BaSrCaLaTe4 (P2/m)

This crystal was modelled from Ba2CaLaTe4 (P2/m) by replacing 50% of the Ba by Sr in an ordered pattern.

Method
We optimised the atoms and lattice with plane-wave r2SCAN in our DFT code, keeping the symmetry. For comparison we relaxed it with the hybrid HSE06 (our DFT code), PBEsol (our DFT code) and the machine-learned potential PET-OMAD-S.

Computing times, on virtual CPUs of a shared AMD EPYC server
Method | k-points | One run
r2SCAN (our DFT code) | 5×9×5 | 2 min on 1 CPU
PBEsol (our DFT code) | 5×9×5 | 82 s on 1 CPU
r2SCAN+SOC (our DFT code) | 5×9×5 | 75 s on 4 CPUs
HSE06 (our DFT code) | 4×7×4 | 74 s on 6 CPUs
HSE12s (our DFT code) | 4×7×4 | 79 s on 6 CPUs
PET-OMAD-S | n/a | under 1 s on 1 CPU
One run is the wall time to compute the 8-atom cell from scratch, at fixed geometry with those k-points, plus any analysis of its bands, orbitals and charges, which differs between methods.

HSE06 tends to make a metal's bands too wide and its moments too large, so a GGA is often nearer to measurement. The density of states is a broadened average over interpolated bands, and can be 20% or more from the value at the Fermi level itself.

Structure
The crystal is monoclinic, P2/m (No. 10), with a = 8.113 Å, b = 4.669 Å, c = 8.185 Å, β = 109.3°. Its sites are Ca 1f (0, 1/2, 1/2); Te 2m (0.235, 0, 0.729), 2n (0.245, 1/2, 0.263); Sr 1a (0, 0, 0); Ba 1e (1/2, 1/2, 0); La 1g (1/2, 0, 1/2).

Properties
Property | r2SCAN | HSE06 | PBEsol | PET-OMAD-S
Formation energy (eV/atom) | −1.943 | −1.873 | −1.669 | −1.596
Volume per atom (Å³) | 36.59 | 36.25 | 34.86 | 35.01
Bulk modulus (GPa) | 40 | 40 | 42 | 39
Density of states within 0.4 eV of E_F (states/eV per atom) | 0.38 | 0.29 | 0.36 | n/a
Shear modulus (GPa) | 23 | 23 | 23 | 19
Debye temperature from elasticity (K) | 211 | 209 | 208 | 190

It has no band gap in r2SCAN. It has none in HSE06 or HSE12s either. BEEF-vdW in the program VASP disagrees on the density of states within 0.4 eV of E_F, giving 1.23 states/eV per atom.

Stability
At 0 K, PBEsol finds no imaginary vibration at the zone centre. Its r2SCAN energy of mixing from Ba2CaLaTe4 and Sr2CaLaTe4 in the P2/m structure is +6 meV/atom.